Relaxed structures: Ta3CN2

The amount of Si in Ta3CN2 was varied, by putting it in place of one C atom in cells of 48 and 24 atoms. In each cell the atoms and the lattice relaxed.

Ta3CN2 (P-6m2), relaxed in r2SCAN:
{"group": "P-6m2", "cell": {"a": 2.972, "c": 17.246}, "sites": [["C", "2i", "2/3", "1/3", 0.0854], ["N", "2i", "2/3", "1/3", 0.2527], ["N", "2i", "2/3", "1/3", 0.4171], ["Ta", "1a", 0, 0, 0], ["Ta", "1b", 0, 0, 0.5], ["Ta", "2g", 0, 0, 0.1655], ["Ta", "2g", 0, 0, 0.3334]]}

Ta3CN2 (P-6m2), relaxed in PBEsol:
{"group": "P-6m2", "cell": {"a": 2.958, "c": 17.169}, "sites": [["C", "2i", "2/3", "1/3", 0.0854], ["N", "2i", "2/3", "1/3", 0.2527], ["N", "2i", "2/3", "1/3", 0.4171], ["Ta", "1a", 0, 0, 0], ["Ta", "1b", 0, 0, 0.5], ["Ta", "2g", 0, 0, 0.1659], ["Ta", "2g", 0, 0, 0.3334]]}

Ta3CN2 (P-6m2), relaxed in r2SCAN+SOC:
{"group": "P-6m2", "cell": {"a": 2.971, "c": 17.235}, "sites": [["C", "2i", "2/3", "1/3", 0.0853], ["N", "2i", "2/3", "1/3", 0.2526], ["N", "2i", "2/3", "1/3", 0.4171], ["Ta", "1a", 0, 0, 0], ["Ta", "1b", 0, 0, 0.5], ["Ta", "2g", 0, 0, 0.1655], ["Ta", "2g", 0, 0, 0.3333]]}

Ta3CN2 (P-6m2), relaxed in HSE06:
{"group": "P-6m2", "cell": {"a": 2.964, "c": 17.194}, "sites": [["C", "2i", "2/3", "1/3", 0.0851], ["N", "2i", "2/3", "1/3", 0.2524], ["N", "2i", "2/3", "1/3", 0.4171], ["Ta", "1a", 0, 0, 0], ["Ta", "1b", 0, 0, 0.5], ["Ta", "2g", 0, 0, 0.1656], ["Ta", "2g", 0, 0, 0.3334]]}

Si substituting for C in Ta3CN2 (P-6m2), 12.5% Si, relaxed in r2SCAN:
{"group": "P3m1", "cell": {"a": 5.978, "c": 17.411}, "sites": [["C", "1a", 0, 0, 0.0884], ["C", "3d", 0.5005, 0.0011, 0.0893], ["C", "3d", 0.5007, 0.0014, 0.9142], ["N", "1a", 0, 0, 0.2549], ["N", "1a", 0, 0, 0.4171], ["N", "1a", 0, 0, 0.5807], ["N", "1a", 0, 0, 0.7427], ["N", "3d", 0.5001, 0.0002, 0.4171], ["N", "3d", 0.5003, 0.0006, 0.5812], ["N", "3d", 0.5003, 0.0007, 0.2544], ["N", "3d", 0.5011, 0.0023, 0.7437], ["Si", "1a", 0, 0, 0.9166], ["Ta", "1c", "2/3", "1/3", 0.1676], ["Ta", "1c", "2/3", "1/3", 0.3342], ["Ta", "1c", "2/3", "1/3", 0.4991], ["Ta", "1c", "2/3", "1/3", 0.6645], ["Ta", "1c", "2/3", "1/3", 0.8344], ["Ta", "1c", "2/3", "1/3", 0.9984], ["Ta", "3d", 0.1653, 0.3305, 0.1685], ["Ta", "3d", 0.166, 0.332, 0.6637], ["Ta", "3d", 0.1667, 0.3334, 0.4991], ["Ta", "3d", 0.1667, 0.3335, 0.3344], ["Ta", "3d", 0.1754, 0.3509, 0.8287], ["Ta", "3d", 0.1755, 0.351, 0.0064]]}

Si substituting for C in Ta3CN2 (P-6m2), 12.5% Si, relaxed in PBEsol:
{"group": "P3m1", "cell": {"a": 5.945, "c": 17.343}, "sites": [["C", "1a", 0, 0, 0.0882], ["C", "3d", 0.5003, 0.0006, 0.9142], ["C", "3d", 0.5007, 0.0014, 0.0893], ["N", "1a", 0, 0, 0.2549], ["N", "1a", 0, 0, 0.4171], ["N", "1a", 0, 0, 0.5808], ["N", "1a", 0, 0, 0.7431], ["N", "3d", 0.5001, 0.0002, 0.4171], ["N", "3d", 0.5003, 0.0005, 0.5811], ["N", "3d", 0.5004, 0.0007, 0.2544], ["N", "3d", 0.5012, 0.0025, 0.7434], ["Si", "1a", 0, 0, 0.9164], ["Ta", "1c", "2/3", "1/3", 0.1683], ["Ta", "1c", "2/3", "1/3", 0.3343], ["Ta", "1c", "2/3", "1/3", 0.4991], ["Ta", "1c", "2/3", "1/3", 0.6642], ["Ta", "1c", "2/3", "1/3", 0.834], ["Ta", "1c", "2/3", "1/3", 0.9987], ["Ta", "3d", 0.1655, 0.331, 0.169], ["Ta", "3d", 0.1661, 0.3321, 0.6635], ["Ta", "3d", 0.1667, 0.3334, 0.499], ["Ta", "3d", 0.1667, 0.3335, 0.3345], ["Ta", "3d", 0.1751, 0.3502, 0.0067], ["Ta", "3d", 0.1753, 0.3507, 0.8279]]}

Si substituting for C in Ta3CN2 (P-6m2), 12.5% Si, relaxed in r2SCAN+SOC:
{"group": "P3m1", "cell": {"a": 5.975, "c": 17.402}, "sites": [["C", "1a", 0, 0, 0.0884], ["C", "3d", 0.5006, 0.0013, 0.9142], ["C", "3d", 0.5007, 0.0014, 0.0892], ["N", "1a", 0, 0, 0.2548], ["N", "1a", 0, 0, 0.4171], ["N", "1a", 0, 0, 0.5808], ["N", "1a", 0, 0, 0.7427], ["N", "3d", 0.5001, 0.0002, 0.4171], ["N", "3d", 0.5003, 0.0006, 0.5812], ["N", "3d", 0.5003, 0.0006, 0.2543], ["N", "3d", 0.5011, 0.0022, 0.7438], ["Si", "1a", 0, 0, 0.9167], ["Ta", "1c", "2/3", "1/3", 0.1675], ["Ta", "1c", "2/3", "1/3", 0.3342], ["Ta", "1c", "2/3", "1/3", 0.4991], ["Ta", "1c", "2/3", "1/3", 0.6645], ["Ta", "1c", "2/3", "1/3", 0.8345], ["Ta", "1c", "2/3", "1/3", 0.9985], ["Ta", "3d", 0.1652, 0.3305, 0.1685], ["Ta", "3d", 0.166, 0.3319, 0.6637], ["Ta", "3d", 0.1667, 0.3334, 0.4991], ["Ta", "3d", 0.1668, 0.3335, 0.3344], ["Ta", "3d", 0.1754, 0.3509, 0.8286], ["Ta", "3d", 0.1755, 0.3509, 0.0064]]}

Si substituting for C in Ta3CN2 (P-6m2), 12.5% Si, relaxed in HSE06:
{"group": "P3m1", "cell": {"a": 5.963, "c": 17.355}, "sites": [["C", "1a", 0, 0, 0.088], ["C", "3d", 0.5003, 0.0005, 0.0892], ["C", "3d", 0.5007, 0.0014, 0.9144], ["N", "1a", 0, 0, 0.2546], ["N", "1a", 0, 0, 0.417], ["N", "1a", 0, 0, 0.5808], ["N", "1a", 0, 0, 0.7431], ["N", "3d", 0.5001, 0.0002, 0.417], ["N", "3d", 0.5003, 0.0006, 0.254], ["N", "3d", 0.5003, 0.0006, 0.5812], ["N", "3d", 0.5012, 0.0023, 0.744], ["Si", "1a", 0, 0, 0.9169], ["Ta", "1c", "2/3", "1/3", 0.1675], ["Ta", "1c", "2/3", "1/3", 0.3341], ["Ta", "1c", "2/3", "1/3", 0.4991], ["Ta", "1c", "2/3", "1/3", 0.6645], ["Ta", "1c", "2/3", "1/3", 0.8343], ["Ta", "1c", "2/3", "1/3", 0.9982], ["Ta", "3d", 0.1649, 0.3298, 0.1684], ["Ta", "3d", 0.166, 0.332, 0.6638], ["Ta", "3d", 0.1667, 0.3334, 0.4991], ["Ta", "3d", 0.1668, 0.3336, 0.3343], ["Ta", "3d", 0.1754, 0.3508, 0.8288], ["Ta", "3d", 0.1759, 0.3517, 0.0064]]}

Si substituting for C in Ta3CN2 (P-6m2), 25% Si, relaxed in r2SCAN:
24
Lattice="2.9657 0 0 -1.4828 2.5683 0 0 0 35.7991" pbc="T T T"
C 1.483 0.856 1.419
Ta 0 0 2.802
N 1.483 0.856 4.309
Ta 0 0 5.7
N 1.483 0.856 7.154
Ta 0 0 8.575
N 1.483 0.856 10.027
Ta 0 0 11.452
N 1.483 0.856 12.884
Ta 0 0 14.339
Si 1.483 0.856 16.398
Ta 0 0 18.492
C 1.483 0.856 19.904
Ta 0 0 21.344
N 1.483 0.856 22.832
Ta 0 0 24.239
N 1.483 0.856 25.681
Ta 0 0 27.114
N 1.483 0.856 28.544
Ta 0 0 29.99
N 1.483 0.856 31.383
Ta 0 0 32.887
C 1.483 0.856 34.271
Ta 0 0 35.745

Si substituting for C in Ta3CN2 (P-6m2), 25% Si, relaxed in PBEsol:
24
Lattice="2.9512 0 0 -1.4756 2.5559 0 0 0 35.6421" pbc="T T T"
C 1.476 0.852 1.413
Ta 0 0 2.796
N 1.476 0.852 4.289
Ta 0 0 5.676
N 1.476 0.852 7.119
Ta 0 0 8.537
N 1.476 0.852 9.98
Ta 0 0 11.4
N 1.476 0.852 12.823
Ta 0 0 14.27
Si 1.476 0.852 16.326
Ta 0 0 18.413
C 1.476 0.852 19.823
Ta 0 0 21.258
N 1.476 0.852 22.732
Ta 0 0 24.136
N 1.476 0.852 25.569
Ta 0 0 26.996
N 1.476 0.852 28.42
Ta 0 0 29.858
N 1.476 0.852 31.246
Ta 0 0 32.737
C 1.476 0.852 34.121
Ta 0 0 35.588

Si substituting for C in Ta3CN2 (P-6m2), 25% Si, relaxed in r2SCAN+SOC:
24
Lattice="2.9644 0 0 -1.4822 2.5673 0 0 0 35.7771" pbc="T T T"
C 1.482 0.856 1.415
Ta 0 0 2.799
N 1.482 0.856 4.303
Ta 0 0 5.695
N 1.482 0.856 7.148
Ta 0 0 8.569
N 1.482 0.856 10.02
Ta 0 0 11.444
N 1.482 0.856 12.876
Ta 0 0 14.331
Si 1.482 0.856 16.39
Ta 0 0 18.482
C 1.482 0.856 19.894
Ta 0 0 21.332
N 1.482 0.856 22.817
Ta 0 0 24.225
N 1.482 0.856 25.665
Ta 0 0 27.099
N 1.482 0.856 28.529
Ta 0 0 29.973
N 1.482 0.856 31.366
Ta 0 0 32.868
C 1.482 0.856 34.252
Ta 0 0 35.722

Si substituting for C in Ta3CN2 (P-6m2), 25% Si, relaxed in HSE06:
24
Lattice="2.9575 0 0 -1.4787 2.5612 0 0 0 35.719" pbc="T T T"
C 1.479 0.854 1.409
Ta 0 0 2.794
N 1.479 0.854 4.292
Ta 0 0 5.682
N 1.479 0.854 7.134
Ta 0 0 8.548
N 1.479 0.854 10
Ta 0 0 11.416
N 1.479 0.854 12.849
Ta 0 0 14.293
Si 1.479 0.854 16.361
Ta 0 0 18.459
C 1.479 0.854 19.861
Ta 0 0 21.306
N 1.479 0.854 22.786
Ta 0 0 24.193
N 1.479 0.854 25.63
Ta 0 0 27.06
N 1.479 0.854 28.486
Ta 0 0 29.927
N 1.479 0.854 31.32
Ta 0 0 32.815
C 1.479 0.854 34.201
Ta 0 0 35.664
